Relaxed structures: Sn3PbS2Se2

Biaxial strain was applied to a sheet of Sn3PbS2Se2 in its plane. Positive strain is tensile. Only the atoms relaxed in the strained cells.

A sheet of Sn3PbS2Se2, relaxed in PBEsol (VASP):
8
Lattice="-4.1554 4.2857 0 -4.1554 -4.2857 0 0 0 15.7749" pbc="T T F"
Pb -4.155 -3.481 6.432
Sn -4.155 0.775 6.537
Se -6.209 -1.235 6.586
Se -2.102 -1.235 6.586
S -4.155 -3.319 9.099
S -4.155 0.946 9.087
Sn -6.219 -1.541 9.27
Sn -2.092 -1.541 9.27

A sheet of Sn3PbS2Se2, -1.5% biaxial strain in its plane, relaxed in PBEsol (VASP):
8
Lattice="-4.0929 4.2216 0 -4.0929 -4.2216 0 0 0 15.7749" pbc="T T F"
Pb -4.093 -3.409 6.374
Sn -4.093 0.795 6.532
Se -6.127 -1.229 6.609
Se -2.059 -1.229 6.609
S -4.093 -3.302 9.057
S -4.093 0.896 9.09
Sn -6.122 -1.497 9.298
Sn -2.064 -1.497 9.298

A sheet of Sn3PbS2Se2, -0.75% biaxial strain in its plane, relaxed in PBEsol (VASP):
8
Lattice="-4.1241 4.2537 0 -4.1241 -4.2537 0 0 0 15.7749" pbc="T T F"
Pb -4.124 -3.445 6.404
Sn -4.124 0.786 6.537
Se -6.168 -1.233 6.595
Se -2.08 -1.233 6.595
S -4.124 -3.311 9.081
S -4.124 0.921 9.09
Sn -6.17 -1.518 9.282
Sn -2.078 -1.518 9.282

A sheet of Sn3PbS2Se2, +0.75% biaxial strain in its plane, relaxed in PBEsol (VASP):
8
Lattice="-4.1864 4.318 0 -4.1864 -4.318 0 0 0 15.7749" pbc="T T F"
Pb -4.186 -3.519 6.451
Sn -4.186 0.763 6.538
Se -6.248 -1.236 6.582
Se -2.125 -1.236 6.582
S -4.186 -3.329 9.109
S -4.186 0.973 9.082
Sn -6.266 -1.564 9.261
Sn -2.107 -1.564 9.261

A sheet of Sn3PbS2Se2, +1.5% biaxial strain in its plane, relaxed in PBEsol (VASP):
8
Lattice="-4.2176 4.3502 0 -4.2176 -4.3502 0 0 0 15.7749" pbc="T T F"
Pb -4.218 -3.555 6.464
Sn -4.218 0.753 6.538
Se -6.289 -1.234 6.581
Se -2.147 -1.234 6.581
S -4.218 -3.339 9.115
S -4.218 0.997 9.077
Sn -6.313 -1.589 9.256
Sn -2.122 -1.589 9.256
